Relaxed structures: HfTiIr2Cu2Ga2

In HfTiIr2Cu2Ga2, every Cu atom was replaced by Zn, Ag or Au. Each began in the structure of HfTiIr2Cu2Ga2, and the atoms and the lattice relaxed within its symmetry.

HfTiIr2Cu2Ga2 (P-4m2), relaxed in PBEsol (our DFT code):
{"group": "P-4m2", "cell": {"a": 4.278, "c": 6.309}, "sites": [["Cu", "2g", 0, 0.5, 0.7304], ["Ga", "1b", 0.5, 0.5, 0], ["Ga", "1d", 0, 0, 0.5], ["Hf", "1a", 0, 0, 0], ["Ir", "2g", 0, 0.5, 0.2629], ["Ti", "1c", 0.5, 0.5, 0.5]]}

HfTiIr2Cu2Ga2 (P-4m2), relaxed in SG4 (VASP):
{"group": "P-4m2", "cell": {"a": 4.289, "c": 6.279}, "sites": [["Cu", "2g", 0, 0.5, 0.7315], ["Ga", "1b", 0.5, 0.5, 0], ["Ga", "1d", 0, 0, 0.5], ["Hf", "1a", 0, 0, 0], ["Ir", "2g", 0, 0.5, 0.2621], ["Ti", "1c", 0.5, 0.5, 0.5]]}

HfTiIr2Cu2Ga2 (P-4m2), relaxed in HSE06 (our DFT code):
{"group": "P-4m2", "cell": {"a": 4.321, "c": 6.298}, "sites": [["Cu", "2g", 0, 0.5, 0.7297], ["Ga", "1b", 0.5, 0.5, 0], ["Ga", "1d", 0, 0, 0.5], ["Hf", "1a", 0, 0, 0], ["Ir", "2g", 0, 0.5, 0.2633], ["Ti", "1c", 0.5, 0.5, 0.5]]}

HfTiIr2Zn2Ga2 (P-4m2), unstable to distortion according to a learned potential, relaxed in PBEsol (our DFT code):
{"group": "P-4m2", "cell": {"a": 4.17, "c": 6.829}, "sites": [["Ga", "1b", 0.5, 0.5, 0], ["Ga", "1d", 0, 0, 0.5], ["Hf", "1a", 0, 0, 0], ["Ir", "2g", 0, 0.5, 0.2586], ["Ti", "1c", 0.5, 0.5, 0.5], ["Zn", "2g", 0, 0.5, 0.7344]]}

HfTiIr2Zn2Ga2 (P-4m2), unstable to distortion according to a learned potential, relaxed in SG4 (VASP):
{"group": "P-4m2", "cell": {"a": 4.189, "c": 6.768}, "sites": [["Ga", "1b", 0.5, 0.5, 0], ["Ga", "1d", 0, 0, 0.5], ["Hf", "1a", 0, 0, 0], ["Ir", "2g", 0, 0.5, 0.2582], ["Ti", "1c", 0.5, 0.5, 0.5], ["Zn", "2g", 0, 0.5, 0.7341]]}

HfTiIr2Zn2Ga2 (P-4m2), unstable to distortion according to a learned potential, relaxed in HSE06 (our DFT code):
{"group": "P-4m2", "cell": {"a": 4.266, "c": 6.622}, "sites": [["Ga", "1b", 0.5, 0.5, 0], ["Ga", "1d", 0, 0, 0.5], ["Hf", "1a", 0, 0, 0], ["Ir", "2g", 0, 0.5, 0.2602], ["Ti", "1c", 0.5, 0.5, 0.5], ["Zn", "2g", 0, 0.5, 0.7304]]}

HfTiIr2Ag2Ga2 (P-4m2), relaxed in PBEsol (our DFT code):
{"group": "P-4m2", "cell": {"a": 4.369, "c": 6.558}, "sites": [["Ag", "2g", 0, 0.5, 0.7349], ["Ga", "1b", 0.5, 0.5, 0], ["Ga", "1d", 0, 0, 0.5], ["Hf", "1a", 0, 0, 0], ["Ir", "2g", 0, 0.5, 0.2616], ["Ti", "1c", 0.5, 0.5, 0.5]]}

HfTiIr2Ag2Ga2 (P-4m2), relaxed in SG4 (VASP):
{"group": "P-4m2", "cell": {"a": 4.386, "c": 6.497}, "sites": [["Ag", "2g", 0, 0.5, 0.7355], ["Ga", "1b", 0.5, 0.5, 0], ["Ga", "1d", 0, 0, 0.5], ["Hf", "1a", 0, 0, 0], ["Ir", "2g", 0, 0.5, 0.2605], ["Ti", "1c", 0.5, 0.5, 0.5]]}

HfTiIr2Ag2Ga2 (P-4m2), relaxed in HSE06 (our DFT code):
{"group": "P-4m2", "cell": {"a": 4.426, "c": 6.499}, "sites": [["Ag", "2g", 0, 0.5, 0.7336], ["Ga", "1b", 0.5, 0.5, 0], ["Ga", "1d", 0, 0, 0.5], ["Hf", "1a", 0, 0, 0], ["Ir", "2g", 0, 0.5, 0.2619], ["Ti", "1c", 0.5, 0.5, 0.5]]}

HfTiIr2Au2Ga2 (P-4m2), relaxed in PBEsol (our DFT code):
{"group": "P-4m2", "cell": {"a": 4.044, "c": 7.674}, "sites": [["Au", "2g", 0, 0.5, 0.747], ["Ga", "1b", 0.5, 0.5, 0], ["Ga", "1d", 0, 0, 0.5], ["Hf", "1a", 0, 0, 0], ["Ir", "2g", 0, 0.5, 0.28], ["Ti", "1c", 0.5, 0.5, 0.5]]}

HfTiIr2Au2Ga2 (P-4m2), relaxed in SG4 (VASP):
{"group": "P-4m2", "cell": {"a": 4.047, "c": 7.641}, "sites": [["Au", "2g", 0, 0.5, 0.7468], ["Ga", "1b", 0.5, 0.5, 0], ["Ga", "1d", 0, 0, 0.5], ["Hf", "1a", 0, 0, 0], ["Ir", "2g", 0, 0.5, 0.278], ["Ti", "1c", 0.5, 0.5, 0.5]]}

HfTiIr2Au2Ga2 (P-4m2), relaxed in HSE06 (our DFT code):
{"group": "P-4m2", "cell": {"a": 4.092, "c": 7.621}, "sites": [["Au", "2g", 0, 0.5, 0.7474], ["Ga", "1b", 0.5, 0.5, 0], ["Ga", "1d", 0, 0, 0.5], ["Hf", "1a", 0, 0, 0], ["Ir", "2g", 0, 0.5, 0.2829], ["Ti", "1c", 0.5, 0.5, 0.5]]}

HfTiIr2Ag2Ga2 (P-4m2), held on the lattice of HfTiIr2Cu2Ga2, relaxed in r2SCAN (our DFT code):
{"group": "P-4m2", "cell": {"a": 4.307, "c": 6.305}, "sites": [["Ag", "2g", 0, 0.5, 0.736], ["Ga", "1b", 0.5, 0.5, 0], ["Ga", "1d", 0, 0, 0.5], ["Hf", "1a", 0, 0, 0], ["Ir", "2g", 0, 0.5, 0.2607], ["Ti", "1c", 0.5, 0.5, 0.5]]}

HfTiIr2Ag2Ga2 (P-4m2), held on the lattice of HfTiIr2Cu2Ga2, relaxed in PBEsol (our DFT code):
{"group": "P-4m2", "cell": {"a": 4.277, "c": 6.312}, "sites": [["Ag", "2g", 0, 0.5, 0.7359], ["Ga", "1b", 0.5, 0.5, 0], ["Ga", "1d", 0, 0, 0.5], ["Hf", "1a", 0, 0, 0], ["Ir", "2g", 0, 0.5, 0.2611], ["Ti", "1c", 0.5, 0.5, 0.5]]}

HfTiIr2Ag2Ga2 (P-4m2), held on the lattice of HfTiIr2Cu2Ga2, relaxed in SG4 (VASP):
{"group": "P-4m2", "cell": {"a": 4.289, "c": 6.279}, "sites": [["Ag", "2g", 0, 0.5, 0.7367], ["Ga", "1b", 0.5, 0.5, 0], ["Ga", "1d", 0, 0, 0.5], ["Hf", "1a", 0, 0, 0], ["Ir", "2g", 0, 0.5, 0.2603], ["Ti", "1c", 0.5, 0.5, 0.5]]}

HfTiIr2Ag2Ga2 (P-4m2), held on the lattice of HfTiIr2Cu2Ga2, relaxed in HSE06 (our DFT code):
{"group": "P-4m2", "cell": {"a": 4.321, "c": 6.297}, "sites": [["Ag", "2g", 0, 0.5, 0.7351], ["Ga", "1b", 0.5, 0.5, 0], ["Ga", "1d", 0, 0, 0.5], ["Hf", "1a", 0, 0, 0], ["Ir", "2g", 0, 0.5, 0.2614], ["Ti", "1c", 0.5, 0.5, 0.5]]}
